Crystal record: Ba2MgGa2As4 (C2/m)

Ba2MgGa2As4 was modelled from Sr2MgGa2As4 (C2/m) by replacing Sr by Ba.

VASP relaxed the cell in r2SCAN, with PBE PAW potentials (Mg, Ga_d, As, Ba_sv_GW), a 520 eV cutoff, Gaussian smearing of 0.1 eV. That geometry also served for OFR2 (VASP). A copy was also relaxed with PBEsol (GPAW) and the machine-learned potential SevenNet-0.

Computing times, on virtual CPUs of a shared Intel Xeon server
Method | k-points | One run
r2SCAN (VASP) | 7×5×7 | not given
r2SCAN (GPAW) | 7×5×7 | 10 min on 8 CPUs
PBEsol (GPAW) | 7×5×7 | 3.1 min on 8 CPUs
OFR2 (VASP) | 7×5×7 | not given
SevenNet-0 | n/a | under 1 s on 1 CPU
One run is the wall time to compute the 9-atom cell from scratch, at fixed geometry with those k-points, plus any analysis of its bands, orbitals and charges, which differs between methods.

OFR2 is an orbital-free form of r2SCAN, made for metals, which takes the density's Laplacian in place of the kinetic energy density. OFR2 typically makes a semiconductor's gap 1.0 eV too narrow. The density of states is a broadened average over interpolated bands, and can be 20% or more from the value at the Fermi level itself.

Band gap (eV): r2SCAN gives 0.17, PBEsol gives 0.00, OFR2 gives 0.04
Formation energy (eV/atom): r2SCAN gives −0.891, PBEsol gives −0.727, SevenNet-0 gives −0.776
Volume per atom (Å³): r2SCAN gives 25.81, PBEsol gives 25.06, SevenNet-0 gives 26.41
Bulk modulus (GPa): SevenNet-0 gives 38
Density of states within 0.4 eV of E_F (states/eV per atom): PBEsol gives 0.19

At 0 K, SevenNet-0 finds no imaginary vibration in a supercell of 18 atoms.

The crystal is monoclinic (C2/m). Its primitive cell in extended XYZ format, in Å:
9
Lattice="0 4.0686 0 -2.4778 0 7.1339 7.9899 -2.0343 0.0407" pbc="T T T"
Mg 0 0 0
Ga 5.295 0 0.147
Ga 0.217 2.034 7.028
As 2.947 0 1.366
As 2.565 2.034 5.808
As 7.127 0 1.712
As -1.615 2.034 5.463
Ba 0.601 0 3.915
Ba 4.911 2.034 3.259